Relaxed structures: Ag5Al2

Films of Ag5Al2 with (10-11) faces were cut to different thicknesses. Each has the bulk's composition, and bare surfaces. Indices refer to the conventional cell of the ordered crystal (R-3m). On the cubic axes of the simpler crystal in which Al and Ag aren't told apart, (10-11) is of the type {955}. The in-plane lattice was held at the bulk's, and all atoms relaxed.

The (10-11) surface of Ag5Al2 (R-3m), 5.0 Å film, relaxed in r2SCAN (doubtful: the cells may differ in a second way, such as a distortion that only some of them made, so their differences needn't come from the stated change):
14
Lattice="2.9075 0 0 -1.4537 16.0488 0 0 0 17.6292" pbc="T T F"
Ag 0 5.187 6.558
Ag 1.454 0.505 7.372
Al 0 2.745 7.405
Ag 0 9.747 7.525
Ag 1.454 7.331 7.662
Al 1.454 14.408 7.816
Ag 1.454 11.921 8.609
Ag 1.454 4.528 9.02
Al 1.454 2.041 9.814
Ag 1.454 9.118 9.967
Ag 0 6.702 10.104
Al 0 13.704 10.224
Ag 1.454 15.944 10.257
Ag 0 11.263 11.071

The (10-11) surface of Ag5Al2 (R-3m), 5.0 Å film, relaxed in PBEsol (doubtful: the cells may differ in a second way, such as a distortion that only some of them made, so their differences needn't come from the stated change):
14
Lattice="2.8903 0 0 -1.4451 15.8467 0 0 0 17.6292" pbc="T T F"
Ag 0 5.138 6.539
Ag 1.445 0.498 7.438
Al 0 2.719 7.378
Ag 0 9.621 7.555
Ag 1.445 7.232 7.682
Al 1.445 14.188 7.787
Ag 1.445 11.76 8.66
Ag 1.445 4.483 8.969
Al 1.445 2.054 9.842
Ag 1.445 9.011 9.947
Ag 0 6.621 10.074
Ag 1.445 15.744 10.191
Al 0 13.523 10.251
Ag 0 11.105 11.09

The (10-11) surface of Ag5Al2 (R-3m), 7.5 Å film, relaxed in r2SCAN (doubtful: the cells may differ in a second way, such as a distortion that only some of them made, so their differences needn't come from the stated change):
21
Lattice="2.9075 0 0 -1.4537 16.0488 0 0 0 20.1287" pbc="T T F"
Ag 0 5.266 6.162
Ag 1.454 7.481 7.203
Al 0 2.838 7.303
Ag 1.454 0.617 7.422
Al 1.454 14.468 7.852
Ag 0 9.747 8.029
Ag 1.454 4.846 8.57
Ag 1.454 12.026 8.964
Ag 0 7.098 9.665
Al 1.454 2.57 9.875
Ag 0 0.267 10.064
Al 0 14.013 10.254
Ag 1.454 9.484 10.464
Ag 0 4.556 11.165
Ag 0 11.736 11.559
Ag 1.454 6.835 12.1
Al 0 2.115 12.277
Ag 0 15.966 12.706
Al 1.454 13.744 12.826
Ag 0 9.101 12.926
Ag 1.454 11.316 13.967

The (10-11) surface of Ag5Al2 (R-3m), 7.5 Å film, relaxed in PBEsol:
21
Lattice="2.8903 0 0 -1.4451 15.8467 0 0 0 20.1287" pbc="T T F"
Ag 0 4.819 6.428
Ag 1.445 7.092 7.267
Al 1.445 13.959 7.296
Ag 1.445 0.328 7.47
Al 0 2.517 7.844
Ag 0 9.379 8.002
Ag 1.445 11.722 8.707
Ag 1.445 4.64 8.837
Ag 0 6.981 9.707
Al 0 13.834 9.719
Ag 0 0.264 10.064
Al 1.445 2.539 10.41
Ag 1.445 9.393 10.421
Ag 0 11.734 11.292
Ag 0 4.652 11.422
Ag 1.445 6.995 12.127
Al 1.445 13.856 12.285
Ag 1.445 0.199 12.659
Al 0 2.415 12.833
Ag 0 9.282 12.861
Ag 1.445 11.555 13.701

The (10-11) surface of Ag5Al2 (R-3m), 12.5 Å film, relaxed in r2SCAN:
35
Lattice="2.9075 0 0 -1.4537 16.0488 0 0 0 25.1278" pbc="T T F"
Ag 0 5.06 6.381
Ag 1.454 0.61 7.198
Ag 1.454 7.362 7.165
Al 1.454 14.478 7.488
Al 0 2.685 7.957
Ag 0 9.66 7.982
Ag 1.454 12.022 8.678
Ag 1.454 4.83 8.786
Ag 0 7.232 9.655
Al 0 14.083 9.786
Ag 0 0.354 9.887
Al 1.454 2.616 10.489
Ag 1.454 9.629 10.46
Ag 0 4.85 11.27
Ag 0 11.954 11.334
Ag 1.454 7.247 12.148
Al 1.454 14.158 12.197
Ag 1.454 0.4 12.564
Al 0 2.691 12.931
Ag 0 9.603 12.98
Ag 1.454 4.895 13.793
Ag 1.454 12 13.858
Al 0 14.234 14.639
Ag 0 7.22 14.668
Ag 0 0.446 15.241
Al 1.454 2.767 15.341
Ag 1.454 9.617 15.473
Ag 0 12.019 16.342
Ag 0 4.828 16.45
Ag 1.454 7.19 17.146
Al 1.454 14.165 17.171
Al 0 2.371 17.64
Ag 1.454 0.191 17.93
Ag 0 9.487 17.962
Ag 1.454 11.789 18.747

The (10-11) surface of Ag5Al2 (R-3m), 12.5 Å film, relaxed in PBEsol:
35
Lattice="2.8903 0 0 -1.4451 15.8467 0 0 0 25.1278" pbc="T T F"
Ag 0 5.032 6.407
Ag 1.445 7.29 7.235
Ag 1.445 0.596 7.276
Al 1.445 14.256 7.445
Al 0 2.714 7.852
Ag 0 9.548 8.047
Ag 1.445 11.878 8.713
Ag 1.445 4.799 8.808
Ag 0 7.161 9.69
Al 0 13.917 9.774
Ag 0 0.363 9.902
Al 1.445 2.607 10.444
Ag 1.445 9.518 10.492
Ag 0 4.793 11.279
Ag 0 11.819 11.342
Ag 1.445 7.156 12.151
Al 1.445 13.981 12.203
Ag 1.445 0.395 12.564
Al 0 2.657 12.924
Ag 0 9.481 12.977
Ag 1.445 4.819 13.786
Ag 1.445 11.844 13.849
Ag 0 7.119 14.636
Al 0 14.031 14.684
Ag 0 0.428 15.226
Al 1.445 2.72 15.354
Ag 1.445 9.477 15.438
Ag 0 11.838 16.32
Ag 0 4.76 16.415
Ag 1.445 7.089 17.081
Al 1.445 13.924 17.276
Al 0 2.381 17.683
Ag 1.445 0.195 17.852
Ag 0 9.348 17.892
Ag 1.445 11.605 18.721
